Relaxed structures: CoPtSe4

In a sheet of CoPtSe4, one Co atom in 6 was replaced by Al or Ga. All runs used one cell of 36 atoms, in which the atoms and the in-plane lattice relaxed.

A sheet of CoPtSe4, relaxed in r2SCAN:
36
Lattice="-6.1099 10.5196 0 -6.1099 -10.5196 0 0 0 15.6013" pbc="T T F"
Se -4.181 -7.013 6.429
Se -4.181 -3.507 6.429
Se -10.291 0 6.429
Se -4.181 0 6.429
Se -4.181 3.507 6.429
Se -4.181 7.013 6.429
Se -7.042 -8.766 6.465
Se -7.042 -5.26 6.465
Se -7.042 -1.753 6.465
Se -7.042 1.753 6.465
Se -7.042 5.26 6.465
Se -7.042 8.766 6.465
Co -6.11 -7.013 7.801
Pt -3.055 -5.26 7.801
Co -6.11 -3.507 7.801
Pt -9.165 -1.753 7.801
Pt -3.055 -1.753 7.801
Co -6.11 0 7.801
Co 0 0 7.801
Pt -9.165 1.753 7.801
Pt -3.055 1.753 7.801
Co -6.11 3.507 7.801
Pt -3.055 5.26 7.801
Co -6.11 7.013 7.801
Se -5.177 -8.766 9.136
Se -5.177 -5.26 9.136
Se -5.177 -1.753 9.136
Se -5.177 1.753 9.136
Se -5.177 5.26 9.136
Se -5.177 8.766 9.136
Se -8.039 -7.013 9.173
Se -8.039 -3.507 9.173
Se -8.039 0 9.173
Se -1.929 0 9.173
Se -8.039 3.507 9.173
Se -8.039 7.013 9.173

A sheet of CoPtSe4, relaxed in PBEsol:
36
Lattice="-6.1277 10.4345 0 -6.1277 -10.4345 0 0 0 15.6013" pbc="T T F"
Se -7.057 -8.695 6.497
Se -4.223 -6.956 6.451
Se -7.057 -5.217 6.497
Se -4.223 -3.478 6.451
Se -7.057 -1.739 6.497
Se -10.351 0 6.451
Se -4.223 0 6.451
Se -7.057 1.739 6.497
Se -4.223 3.478 6.451
Se -7.057 5.217 6.497
Se -4.223 6.956 6.451
Se -7.057 8.695 6.497
Co -6.128 -6.956 7.801
Pt -3.064 -5.217 7.801
Co -6.128 -3.478 7.801
Pt -9.191 -1.739 7.801
Pt -3.064 -1.739 7.801
Co -6.128 0 7.801
Co 0 0 7.801
Pt -9.191 1.739 7.801
Pt -3.064 1.739 7.801
Co -6.128 3.478 7.801
Pt -3.064 5.217 7.801
Co -6.128 6.956 7.801
Se -5.198 -8.695 9.105
Se -5.198 -5.217 9.105
Se -5.198 -1.739 9.105
Se -5.198 1.739 9.105
Se -5.198 5.217 9.105
Se -5.198 8.695 9.105
Se -8.032 -6.956 9.15
Se -8.032 -3.478 9.15
Se -8.032 0 9.15
Se -1.905 0 9.15
Se -8.032 3.478 9.15
Se -8.032 6.956 9.15

A sheet of CoPtSe4, relaxed in HSE06:
36
Lattice="-6.0173 10.4655 0 -6.0173 -10.4655 0 0 0 15.6013" pbc="T T F"
Se -6.929 -8.721 6.447
Se -4.101 -6.977 6.416
Se -6.929 -5.233 6.447
Se -4.101 -3.489 6.416
Se -6.929 -1.744 6.447
Se -10.118 0 6.416
Se -4.101 0 6.416
Se -6.929 1.744 6.447
Se -4.101 3.489 6.416
Se -6.929 5.233 6.447
Se -4.101 6.977 6.416
Se -6.929 8.721 6.447
Co -6.017 -6.977 7.801
Pt -3.009 -5.233 7.801
Co -6.017 -3.489 7.801
Pt -9.026 -1.744 7.801
Pt -3.009 -1.744 7.801
Co -6.017 0 7.801
Co 0 0 7.801
Pt -9.026 1.744 7.801
Pt -3.009 1.744 7.801
Co -6.017 3.489 7.801
Pt -3.009 5.233 7.801
Co -6.017 6.977 7.801
Se -5.105 -8.721 9.155
Se -7.934 -6.977 9.186
Se -5.105 -5.233 9.155
Se -7.934 -3.489 9.186
Se -5.105 -1.744 9.155
Se -7.934 0 9.186
Se -1.917 0 9.186
Se -5.105 1.744 9.155
Se -7.934 3.489 9.186
Se -5.105 5.233 9.155
Se -7.934 6.977 9.186
Se -5.105 8.721 9.155

A sheet of CoPtSe4, relaxed in HSEsol:
36
Lattice="-5.9627 10.3545 0 -5.9627 -10.3545 0 0 0 15.6013" pbc="T T F"
Se -4.073 -6.903 6.421
Se -4.073 -3.452 6.421
Se -10.035 0 6.421
Se -4.073 0 6.421
Se -4.073 3.452 6.421
Se -4.073 6.903 6.421
Se -6.86 -8.629 6.457
Se -6.86 -5.177 6.457
Se -6.86 -1.726 6.457
Se -6.86 1.726 6.457
Se -6.86 5.177 6.457
Se -6.86 8.629 6.457
Co -5.963 -6.903 7.801
Pt -2.981 -5.177 7.801
Co -5.963 -3.452 7.801
Pt -8.944 -1.726 7.801
Pt -2.981 -1.726 7.801
Co -5.963 0 7.801
Co 0 0 7.801
Pt -8.944 1.726 7.801
Pt -2.981 1.726 7.801
Co -5.963 3.452 7.801
Pt -2.981 5.177 7.801
Co -5.963 6.903 7.801
Se -5.066 -8.629 9.144
Se -5.066 -5.177 9.144
Se -5.066 -1.726 9.144
Se -5.066 1.726 9.144
Se -5.066 5.177 9.144
Se -5.066 8.629 9.144
Se -7.853 -6.903 9.18
Se -7.853 -3.452 9.18
Se -7.853 0 9.18
Se -1.89 0 9.18
Se -7.853 3.452 9.18
Se -7.853 6.903 9.18

Al substituting for Co in a sheet of CoPtSe4, 1 in 6, relaxed in r2SCAN:
36
Lattice="-6.1039 10.603 0 -6.1039 -10.603 0 0 0 15.6013" pbc="T T F"
Se -7.113 -8.764 6.338
Se -7.113 8.764 6.338
Se -4.189 -3.571 6.4
Se -10.103 0 6.422
Se -4.22 0 6.363
Se -4.189 3.571 6.4
Se -4.138 -7.112 6.473
Se -7.014 -5.373 6.488
Se -7.018 -1.804 6.514
Se -7.018 1.804 6.514
Se -7.014 5.373 6.488
Se -4.138 7.112 6.473
Pt -3.102 -1.768 7.708
Pt -3.102 1.768 7.708
Co -6.104 -7.189 7.801
Pt -3.052 -5.301 7.801
Co -6.104 -3.63 7.801
Co -6.104 0 7.801
Al 0 0 7.801
Co -6.104 3.63 7.801
Pt -3.052 5.301 7.801
Co -6.104 7.189 7.801
Pt -9.106 -1.768 7.893
Pt -9.106 1.768 7.893
Se -8.07 -7.112 9.129
Se -5.194 -5.373 9.113
Se -5.19 -1.804 9.088
Se -5.19 1.804 9.088
Se -5.194 5.373 9.113
Se -8.07 7.112 9.129
Se -8.019 -3.571 9.201
Se -7.988 0 9.239
Se -2.105 0 9.179
Se -8.019 3.571 9.201
Se -5.095 -8.764 9.263
Se -5.095 8.764 9.263

Al substituting for Co in a sheet of CoPtSe4, 1 in 6, relaxed in PBEsol:
36
Lattice="-6.0967 10.5261 0 -6.0967 -10.5261 0 0 0 15.6013" pbc="T T F"
Se -7.091 -8.7 6.329
Se -7.091 8.7 6.329
Se -4.199 -3.533 6.426
Se -10.102 0 6.412
Se -4.23 0 6.397
Se -4.199 3.533 6.426
Se -4.16 -7.051 6.486
Se -6.99 -5.356 6.529
Se -7.021 -1.793 6.549
Se -7.021 1.793 6.549
Se -6.99 5.356 6.529
Se -4.16 7.051 6.486
Pt -3.07 -1.752 7.708
Pt -3.07 1.752 7.708
Co -6.097 -7.18 7.801
Pt -3.048 -5.263 7.801
Co -6.097 -3.6 7.801
Co -6.097 0 7.801
Al 0 0 7.801
Co -6.097 3.6 7.801
Pt -3.048 5.263 7.801
Co -6.097 7.18 7.801
Pt -9.123 -1.752 7.893
Pt -9.123 1.752 7.893
Se -8.034 -7.051 9.115
Se -5.204 -5.356 9.072
Se -5.173 -1.793 9.052
Se -5.173 1.793 9.052
Se -5.204 5.356 9.072
Se -8.034 7.051 9.115
Se -7.994 -3.533 9.175
Se -7.963 0 9.204
Se -2.091 0 9.189
Se -7.994 3.533 9.175
Se -5.102 -8.7 9.273
Se -5.102 8.7 9.273

Al substituting for Co in a sheet of CoPtSe4, 1 in 6, relaxed in HSE06:
36
Lattice="-6.0294 10.5247 0 -6.0294 -10.5247 0 0 0 15.6013" pbc="T T F"
Se -7.049 -8.689 6.366
Se -4.133 -3.56 6.379
Se -9.945 0 6.42
Se -4.163 0 6.352
Se -4.133 3.56 6.379
Se -7.049 8.689 6.366
Se -4.078 -7.061 6.462
Se -6.937 -5.313 6.456
Se -6.894 -1.778 6.47
Se -6.894 1.778 6.47
Se -6.937 5.313 6.456
Se -4.078 7.061 6.462
Pt -3.098 -1.763 7.73
Pt -3.098 1.763 7.73
Co -6.029 -7.057 7.801
Pt -3.015 -5.262 7.801
Co -6.029 -3.57 7.801
Co -6.029 0 7.801
Al 0 0 7.801
Co -6.029 3.57 7.801
Pt -3.015 5.262 7.801
Co -6.029 7.057 7.801
Pt -8.961 -1.763 7.871
Pt -8.961 1.763 7.871
Se -7.981 -7.061 9.139
Se -5.122 -5.313 9.146
Se -5.165 -1.778 9.131
Se -5.165 1.778 9.131
Se -5.122 5.313 9.146
Se -7.981 7.061 9.139
Se -5.01 -8.689 9.235
Se -7.926 -3.56 9.223
Se -7.895 0 9.249
Se -2.113 0 9.182
Se -7.926 3.56 9.223
Se -5.01 8.689 9.235

Al substituting for Co in a sheet of CoPtSe4, 1 in 6, relaxed in HSEsol:
36
Lattice="-5.9716 10.4035 0 -5.9716 -10.4035 0 0 0 15.6013" pbc="T T F"
Se -6.975 -8.569 6.382
Se -4.101 -3.513 6.388
Se -9.854 0 6.405
Se -4.124 0 6.368
Se -4.101 3.513 6.388
Se -6.975 8.569 6.382
Se -4.055 -6.973 6.458
Se -6.866 -5.231 6.463
Se -6.824 -1.751 6.467
Se -6.824 1.751 6.467
Se -6.866 5.231 6.463
Se -4.055 6.973 6.458
Pt -3.063 -1.745 7.747
Pt -3.063 1.745 7.747
Co -5.972 -6.952 7.801
Pt -2.986 -5.202 7.801
Co -5.972 -3.51 7.801
Co -5.972 0 7.801
Al 0 0 7.801
Co -5.972 3.51 7.801
Pt -2.986 5.202 7.801
Co -5.972 6.952 7.801
Pt -8.88 -1.745 7.854
Pt -8.88 1.745 7.854
Se -7.888 -6.973 9.143
Se -5.077 -5.231 9.139
Se -5.119 -1.751 9.134
Se -5.119 1.751 9.134
Se -5.077 5.231 9.139
Se -7.888 6.973 9.143
Se -4.968 -8.569 9.22
Se -7.843 -3.513 9.213
Se -7.819 0 9.233
Se -2.089 0 9.197
Se -7.843 3.513 9.213
Se -4.968 8.569 9.22

Ga substituting for Co in a sheet of CoPtSe4, 1 in 6, relaxed in r2SCAN:
36
Lattice="-6.1219 10.6484 0 -6.1219 -10.6484 0 0 0 15.6013" pbc="T T F"
Se -7.16 -8.734 6.354
Se -4.208 -3.604 6.395
Se -4.232 0 6.361
Se -4.208 3.604 6.395
Se -7.16 8.734 6.354
Se -4.146 -7.145 6.481
Se -7.045 -5.374 6.48
Se -7.022 -1.81 6.521
Se -10.08 0 6.455
Se -7.022 1.81 6.521
Se -7.045 5.374 6.48
Se -4.146 7.145 6.481
Pt -3.133 -1.789 7.7
Pt -3.133 1.789 7.7
Co -6.122 -7.183 7.801
Pt -3.061 -5.324 7.801
Co -6.122 -3.66 7.801
Co -6.122 0 7.801
Ga 0 0 7.801
Co -6.122 3.66 7.801
Pt -3.061 5.324 7.801
Co -6.122 7.183 7.801
Pt -9.111 -1.789 7.901
Pt -9.111 1.789 7.901
Se -8.098 -7.145 9.12
Se -5.199 -5.374 9.121
Se -5.222 -1.81 9.08
Se -2.164 0 9.147
Se -5.222 1.81 9.08
Se -5.199 5.374 9.121
Se -8.098 7.145 9.12
Se -5.083 -8.734 9.247
Se -8.036 -3.604 9.206
Se -8.012 0 9.241
Se -8.036 3.604 9.206
Se -5.083 8.734 9.247

Ga substituting for Co in a sheet of CoPtSe4, 1 in 6, relaxed in PBEsol:
36
Lattice="-6.1199 10.5994 0 -6.1199 -10.5994 0 0 0 15.6013" pbc="T T F"
Se -7.158 -8.688 6.347
Se -7.158 8.688 6.347
Se -4.231 -3.594 6.411
Se -4.265 0 6.369
Se -4.231 3.594 6.411
Se -4.158 -7.123 6.514
Se -7.024 -5.388 6.526
Se -10.068 0 6.485
Se -7.024 5.388 6.526
Se -4.158 7.123 6.514
Se -7.019 -1.811 6.566
Se -7.019 1.811 6.566
Pt -3.131 -1.78 7.672
Pt -3.131 1.78 7.672
Co -6.12 -7.205 7.801
Pt -3.06 -5.3 7.801
Co -6.12 -3.657 7.801
Co -6.12 0 7.801
Ga 0 0 7.801
Co -6.12 3.657 7.801
Pt -3.06 5.3 7.801
Co -6.12 7.205 7.801
Pt -9.108 -1.78 7.929
Pt -9.108 1.78 7.929
Se -5.22 -1.811 9.035
Se -5.22 1.811 9.035
Se -8.082 -7.123 9.088
Se -5.216 -5.388 9.075
Se -2.171 0 9.116
Se -5.216 5.388 9.075
Se -8.082 7.123 9.088
Se -8.009 -3.594 9.19
Se -7.975 0 9.232
Se -8.009 3.594 9.19
Se -5.081 -8.688 9.254
Se -5.081 8.688 9.254

Ga substituting for Co in a sheet of CoPtSe4, 1 in 6, relaxed in HSE06:
36
Lattice="-6.0531 10.5281 0 -6.0531 -10.5281 0 0 0 15.6013" pbc="T T F"
Se -7.093 -8.627 6.391
Se -4.109 -7.042 6.45
Se -6.98 -5.273 6.445
Se -4.151 -3.558 6.39
Se -9.95 0 6.401
Se -4.16 0 6.388
Se -4.151 3.558 6.39
Se -6.98 5.273 6.445
Se -4.109 7.042 6.45
Se -7.093 8.627 6.391
Se -6.919 -1.771 6.456
Se -6.919 1.771 6.456
Co -6.053 -7.003 7.801
Pt -3.027 -5.264 7.801
Co -6.053 -3.544 7.801
Pt -9.001 -1.777 7.837
Pt -3.105 -1.777 7.764
Co -6.053 0 7.801
Ga 0 0 7.801
Pt -9.001 1.777 7.837
Pt -3.105 1.777 7.764
Co -6.053 3.544 7.801
Pt -3.027 5.264 7.801
Co -6.053 7.003 7.801
Se -5.188 -1.771 9.146
Se -5.188 1.771 9.146
Se -5.014 -8.627 9.211
Se -7.997 -7.042 9.152
Se -5.126 -5.273 9.156
Se -7.955 -3.558 9.211
Se -7.946 0 9.214
Se -2.156 0 9.2
Se -7.955 3.558 9.211
Se -5.126 5.273 9.156
Se -7.997 7.042 9.152
Se -5.014 8.627 9.211

Ga substituting for Co in a sheet of CoPtSe4, 1 in 6, relaxed in HSEsol:
36
Lattice="-5.9935 10.4138 0 -5.9935 -10.4138 0 0 0 15.6013" pbc="T T F"
Se -7.012 -8.522 6.406
Se -4.082 -6.96 6.449
Se -4.118 -3.515 6.396
Se -9.856 0 6.393
Se -4.12 0 6.401
Se -4.118 3.515 6.396
Se -4.082 6.96 6.449
Se -7.012 8.522 6.406
Se -6.905 -5.198 6.456
Se -6.847 -1.746 6.457
Se -6.847 1.746 6.457
Se -6.905 5.198 6.456
Co -5.993 -6.91 7.801
Pt -2.997 -5.207 7.801
Co -5.993 -3.49 7.801
Pt -8.917 -1.76 7.827
Pt -3.07 -1.76 7.775
Co -5.993 0 7.801
Ga 0 0 7.801
Pt -8.917 1.76 7.827
Pt -3.07 1.76 7.775
Co -5.993 3.49 7.801
Pt -2.997 5.207 7.801
Co -5.993 6.91 7.801
Se -5.082 -5.198 9.146
Se -5.14 -1.746 9.144
Se -5.14 1.746 9.144
Se -5.082 5.198 9.146
Se -4.975 -8.522 9.196
Se -7.905 -6.96 9.153
Se -7.869 -3.515 9.205
Se -7.867 0 9.2
Se -2.13 0 9.208
Se -7.869 3.515 9.205
Se -7.905 6.96 9.153
Se -4.975 8.522 9.196
